Computed properties of Bi2AlGaO6 (Pcc2)

Bi2AlGaO6 was derived from BiGaO3 (Pcca) by replacing 50% of the Ga by Al in an ordered pattern.

How was it computed?
We optimised the atoms and lattice with plane-wave r2SCAN in VASP, keeping the symmetry. We then ran the hybrid HSE06 (VASP) on the result. For comparison we relaxed it with PBEsol (VASP).

Computing times, on virtual CPUs of a shared Intel Xeon server
Method | k-points | One run
r2SCAN (VASP) | 4×4×2 | 5.1 min on 2 CPUs
PBEsol (VASP) | 4×4×2 | 4.7 min on 1 CPU
mBEEF (VASP) | 4×4×2 | 9.9 min on 2 CPUs
r2SCAN+D4 (VASP) | 4×4×2 | 11 min on 1 CPU
DSH (VASP) | 2×2×1 | 4.6 min on 6 CPUs
HSE06 (VASP) | 2×2×1 | 6.4 min on 4 CPUs
One run is the wall time to compute the 20-atom cell from scratch, at fixed geometry with those k-points, plus any analysis of its bands, orbitals and charges, which differs between methods. One run of DSH (VASP) leaves out the run for its permittivity.

Spin-orbit coupling is left out of the properties listed below, though the crystal holds Bi. A review of the runs doubts the band gap from DSH (VASP), as the k-points may have missed a band edge, or a crossing of bands.

Where are the atoms?
The crystal is orthorhombic (Pcc2). Its primitive cell in POSCAR format:
Bi2AlGaO6
1.0
5.3917 0 0
0 5.1036 0
0 0 9.9304
O Al Ga Bi
12 2 2 4
Direct
0.5074 0.3723 0.2534
0.5074 0.6277 0.7534
0.9926 0.6277 0.2534
0.9926 0.3723 0.7534
0.6043 0.2375 0.9445
0.3991 0.7707 0.0523
0.8957 0.7625 0.9445
0.1009 0.2293 0.0523
0.1009 0.7707 0.5523
0.8957 0.2375 0.4445
0.3991 0.2293 0.5523
0.6043 0.7625 0.4445
0.75 0.5 0.357
0.75 0.5 0.857
0.25 0.5 0.6456
0.25 0.5 0.1456
0.75 0 0.1091
0.25 0 0.8878
0.25 0 0.3878
0.75 0 0.6091

What does the calculation predict?
Band gap (eV): r2SCAN gives 2.58, HSE06 gives 3.34, PBEsol gives 2.03
Formation energy (eV/atom): r2SCAN gives −2.013, PBEsol gives −1.900
Volume per atom (Å³): r2SCAN gives 13.66, PBEsol gives 13.52
Harmonic-mean electron mass (m_e): r2SCAN gives 0.374, PBEsol gives 0.353

In r2SCAN the gap is indirect; the valence edge is mainly O p; the conduction edge is mainly Bi p and O s.

What is known of its stability?
At 0 K, the machine-learned potential SevenNet-0 finds no imaginary vibration in a supercell of 80 atoms.